Relaxed structures: Si2CGe

One point defect at a time was put into Si2CGe: Ge-on-C antisite (site 2 of 2); Si vacancy (next to 4 Ge). The perfect cell has 32 atoms. Its lattice was held, and the atoms relaxed.

A neutral Ge-on-C antisite (site 2 of 2) in Si2CGe (P3m1), 32-atom cell, relaxed in PBEsol:
{"group": "P3m1", "cell": {"a": 6.879, "c": 11.766}, "sites": [["C", "1c", "2/3", "1/3", 0.1648], ["C", "3d", 0.0095, 0.5047, 0.9615], ["C", "3d", 0.1706, 0.3412, 0.1713], ["Ge", "1a", 0, 0, 0.416], ["Ge", "1a", 0, 0, 0.945], ["Ge", "1c", "2/3", "1/3", 0.7154], ["Ge", "3d", 0.1775, 0.355, 0.6943], ["Ge", "3d", 0.5066, 0.0132, 0.4108], ["Si", "1a", 0, 0, 0.2116], ["Si", "1a", 0, 0, 0.7519], ["Si", "1c", "2/3", "1/3", 0.0036], ["Si", "1c", "2/3", "1/3", 0.5155], ["Si", "3d", 0.0054, 0.5027, 0.8007], ["Si", "3d", 0.1719, 0.3438, 0.4979], ["Si", "3d", 0.1834, 0.3669, 0.0101], ["Si", "3d", 0.5006, 0.0012, 0.2121]]}

A neutral Si vacancy (next to 4 Ge) in Si2CGe (P3m1), 32-atom cell, relaxed in PBEsol:
{"group": "P3m1", "cell": {"a": 6.879, "c": 11.766}, "sites": [["C", "1a", 0, 0, 0.166], ["C", "1b", "1/3", "2/3", 0.9544], ["C", "3d", 0.001, 0.5005, 0.1667], ["C", "3d", 0.3315, 0.1657, 0.9563], ["Ge", "1a", 0, 0, 0.6634], ["Ge", "1b", "1/3", "2/3", 0.4201], ["Ge", "3d", 0.2654, 0.1327, 0.4202], ["Ge", "3d", 0.5053, 0.0106, 0.7014], ["Si", "1a", 0, 0, 0.0064], ["Si", "1b", "1/3", "2/3", 0.2149], ["Si", "1b", "1/3", "2/3", 0.7919], ["Si", "3d", 0, 0.5, 0.0042], ["Si", "3d", 0.3039, 0.152, 0.7943], ["Si", "3d", 0.3319, 0.1659, 0.2163], ["Si", "3d", 0.5093, 0.0186, 0.5002]]}
